CaAgInSi2 (I-4m2)

This crystal was modelled from CaAgZnSi2 (I-4m2) by replacing Zn by In.

Our DFT code relaxed the cell in r2SCAN, with our DFT code's soft PAW datasets, plane waves to 500 eV, Gaussian smearing of 0.1 eV. That geometry also served for RPA@r2SCAN (VASP). A copy was also relaxed with the hybrid HSE06 (our DFT code) and PBEsol (our DFT code).

Computing times, on virtual CPUs of a shared AMD EPYC server
Method | k-points | One run
r2SCAN (our DFT code) | 9×9×9 | 53 s on 1 CPU
r2SCAN (VASP) | 9×9×9 | not given
PBEsol (our DFT code) | 9×9×9 | 33 s on 1 CPU
SCAN (GPAW) | 9×9×9 | not given
mBEEF (VASP) | 9×9×9 | not given
HSE06 (our DFT code) | 7×7×7 | 74 s on 4 CPUs
HISS (our DFT code) | 7×7×7 | 63 s on 4 CPUs
RPA@r2SCAN (VASP) | n/a | not given
One run is the wall time to compute the 5-atom cell from scratch, at fixed geometry with those k-points, plus any analysis of its bands, orbitals and charges, which differs between methods. The RPA's time for a cell covers about twenty starts of its program, on the primitive cell and several k-meshes, which count as one run.

The RPA's numerical error is about 5 meV per atom in a crystal with a clear gap and 15 in one without, or at times three times that, so it doesn't resolve smaller differences. HSE06 tends to make a metal's bands too wide and its moments too large, so a GGA is often nearer to measurement. The density of states is a broadened average over interpolated bands, and can be 20% or more from the value at the Fermi level itself.

Tetragonal, I-4m2 (No. 119), with a = 4.407 Å, c = 10.763 Å
Si 4e (0, 0, 0.3926)
Ca 2a (0, 0, 0)
In 2d (1/2, 0, 1/4)
Ag 2c (0, 1/2, 1/4)

Property | Method and value
Formation energy (eV/atom) | r2SCAN gives −0.194, HSE06 gives −0.158, PBEsol gives −0.208, RPA@r2SCAN gives −0.107
Volume per atom (Å³) | r2SCAN gives 20.91, HSE06 gives 21.05, PBEsol gives 20.37
Density of states at E_F (states/eV per atom) | r2SCAN gives 0.34, HSE06 gives 0.22, PBEsol gives 0.44
Highest phonon at Γ (cm⁻¹) | r2SCAN gives 456

It has no band gap in r2SCAN. It has none in HSE06 or HISS either. With 12×12×12 k-points in place of 9×9×9, r2SCAN gives a density of states at E_F of 0.31 states/eV per atom.

At 0 K, r2SCAN finds it unstable, with imaginary vibration at the zone centre (down to 46i cm⁻¹).